Relaxed structures: Ti3MoN2

Films of Ti3MoN2 with (010) faces were cut to different thicknesses. Each has the bulk's composition, and bare surfaces. Indices refer to the conventional cell of the ordered crystal (Imm2). On the tetragonal axes of the simpler crystal in which Ti and Mo aren't told apart, (010) is of the type {100}. The in-plane lattice was held at the bulk's, and all atoms relaxed.

The (010) surface of Ti3MoN2 (Imm2), 4.2 Å film, relaxed in PBE (Quantum ESPRESSO):
12
Lattice="4.168 0 0 0 8.6325 0 0 0 15.0971" pbc="T T F"
N 2.084 4.37 6.28
N 0 2.115 6.387
Ti 0 4.155 6.54
Ti 0 0.136 6.649
Ti 2.084 6.327 6.599
Mo 2.084 2.321 6.738
Ti 2.084 4.452 8.448
Mo 0 6.637 8.359
Ti 0 2.01 8.498
Ti 2.084 8.471 8.557
N 2.084 6.431 8.711
N 0 0.054 8.818

The (010) surface of Ti3MoN2 (Imm2), 6.3 Å film, relaxed in PBE (Quantum ESPRESSO):
18
Lattice="4.168 0 0 0 8.6325 0 0 0 17.1943" pbc="T T F"
N 0 2.133 6.416
N 2.084 4.379 6.366
Ti 0 0.159 6.599
Ti 0 4.159 6.555
Ti 2.084 6.316 6.619
Mo 2.084 2.329 6.723
N 0 0.038 8.597
Ti 0 2.098 8.597
Ti 2.084 4.339 8.597
N 2.084 6.417 8.597
Mo 0 6.537 8.597
Ti 2.084 8.522 8.597
Mo 2.084 2.329 10.471
Ti 0 0.159 10.595
Ti 0 4.159 10.64
Ti 2.084 6.316 10.575
N 0 2.133 10.779
N 2.084 4.379 10.829

The (010) surface of Ti3MoN2 (Imm2), 8.4 Å film, relaxed in PBE (Quantum ESPRESSO):
24
Lattice="4.168 0 0 0 8.6325 0 0 0 19.2914" pbc="T T F"
N 0 2.138 6.429
N 2.084 4.388 6.378
Ti 0 0.158 6.588
Ti 0 4.158 6.566
Ti 2.084 6.339 6.601
Mo 2.084 2.341 6.719
N 0 0.039 8.594
Ti 0 2.067 8.626
Ti 2.084 4.35 8.619
N 2.084 6.42 8.599
Mo 0 6.564 8.584
Ti 2.084 8.515 8.579
Ti 0 0.034 10.672
N 0 2.104 10.693
Mo 2.084 2.248 10.707
Ti 0 4.199 10.712
N 2.084 4.355 10.697
Ti 2.084 6.383 10.666
Mo 0 6.658 12.573
Ti 0 2.022 12.69
Ti 2.084 4.475 12.704
Ti 2.084 8.475 12.726
N 0 0.072 12.913
N 2.084 6.454 12.862
